Relaxed structures: Hf3Te2

In Hf3Te2, one Hf atom in 15 (13-fold site) was replaced by Pb or Bi. All runs used one cell of 25 atoms, in which the atoms and the lattice relaxed.

Pb substituting for Hf (13-fold site) in Hf3Te2 (I4/mmm), 1 in 15, relaxed in r2SCAN+D3(BJ):
{"group": "I4", "cell": {"a": 8.307, "c": 18.239}, "sites": [["Hf", "2a", 0, 0, 0.4046], ["Hf", "2a", 0, 0, 0.7975], ["Hf", "8c", 0.1027, 0.3176, 0.2993], ["Hf", "8c", 0.1046, 0.2988, 0.8907], ["Hf", "8c", 0.1049, 0.2991, 0.7037], ["Pb", "2a", 0, 0, 0.2412], ["Te", "2a", 0, 0, 0.6329], ["Te", "2a", 0, 0, 0.9635], ["Te", "8c", 0.1006, 0.3049, 0.465], ["Te", "8c", 0.1052, 0.3157, 0.1314]]}

Pb substituting for Hf (13-fold site) in Hf3Te2 (I4/mmm), 1 in 15, relaxed in rVV10:
{"group": "I4", "cell": {"a": 8.403, "c": 18.539}, "sites": [["Hf", "2a", 0, 0, 0.4015], ["Hf", "2a", 0, 0, 0.7978], ["Hf", "8c", 0.1026, 0.3194, 0.2995], ["Hf", "8c", 0.1048, 0.2985, 0.7055], ["Hf", "8c", 0.1052, 0.2987, 0.8896], ["Pb", "2a", 0, 0, 0.2375], ["Te", "2a", 0, 0, 0.6329], ["Te", "2a", 0, 0, 0.9643], ["Te", "8c", 0.1001, 0.3043, 0.4656], ["Te", "8c", 0.1053, 0.3162, 0.1312]]}

Pb substituting for Hf (13-fold site) in Hf3Te2 (I4/mmm), 1 in 15, relaxed in HSE06+D3(BJ):
{"group": "I4", "cell": {"a": 8.2, "c": 17.295}, "sites": [["Hf", "2a", 0, 0, 0.1974], ["Hf", "2a", 0, 0, 0.8109], ["Hf", "8c", 0.1023, 0.3188, 0.6993], ["Hf", "8c", 0.1037, 0.299, 0.0972], ["Hf", "8c", 0.1045, 0.2982, 0.2967], ["Pb", "2a", 0, 0, 0.6392], ["Te", "2a", 0, 0, 0.0226], ["Te", "2a", 0, 0, 0.3726], ["Te", "8c", 0.1005, 0.3055, 0.8728], ["Te", "8c", 0.1034, 0.3108, 0.5233]]}

Bi substituting for Hf (13-fold site) in Hf3Te2 (I4/mmm), 1 in 15, relaxed in r2SCAN+D3(BJ):
{"group": "I4", "cell": {"a": 8.339, "c": 18.214}, "sites": [["Bi", "2a", 0, 0, 0.2411], ["Hf", "2a", 0, 0, 0.4034], ["Hf", "2a", 0, 0, 0.798], ["Hf", "8c", 0.1031, 0.3172, 0.2995], ["Hf", "8c", 0.1034, 0.2988, 0.8904], ["Hf", "8c", 0.1054, 0.2983, 0.704], ["Te", "2a", 0, 0, 0.634], ["Te", "2a", 0, 0, 0.9636], ["Te", "8c", 0.1004, 0.3035, 0.4644], ["Te", "8c", 0.1062, 0.3182, 0.1317]]}

Bi substituting for Hf (13-fold site) in Hf3Te2 (I4/mmm), 1 in 15, relaxed in rVV10:
{"group": "I4", "cell": {"a": 8.432, "c": 18.511}, "sites": [["Bi", "2a", 0, 0, 0.2347], ["Hf", "2a", 0, 0, 0.3987], ["Hf", "2a", 0, 0, 0.7985], ["Hf", "8c", 0.1025, 0.3196, 0.2999], ["Hf", "8c", 0.1041, 0.2984, 0.8897], ["Hf", "8c", 0.1055, 0.298, 0.706], ["Te", "2a", 0, 0, 0.6343], ["Te", "2a", 0, 0, 0.9648], ["Te", "8c", 0.0996, 0.3024, 0.4651], ["Te", "8c", 0.1064, 0.3191, 0.1317]]}

Bi substituting for Hf (13-fold site) in Hf3Te2 (I4/mmm), 1 in 15, relaxed in HSE06+D3(BJ):
{"group": "I4", "cell": {"a": 8.229, "c": 17.285}, "sites": [["Bi", "2a", 0, 0, 0.238], ["Hf", "2a", 0, 0, 0.4088], ["Hf", "2a", 0, 0, 0.798], ["Hf", "8c", 0.103, 0.3186, 0.2995], ["Hf", "8c", 0.1034, 0.2983, 0.8966], ["Hf", "8c", 0.1043, 0.2982, 0.6976], ["Te", "2a", 0, 0, 0.6243], ["Te", "2a", 0, 0, 0.9727], ["Te", "8c", 0.1004, 0.3037, 0.4721], ["Te", "8c", 0.1043, 0.3134, 0.1237]]}
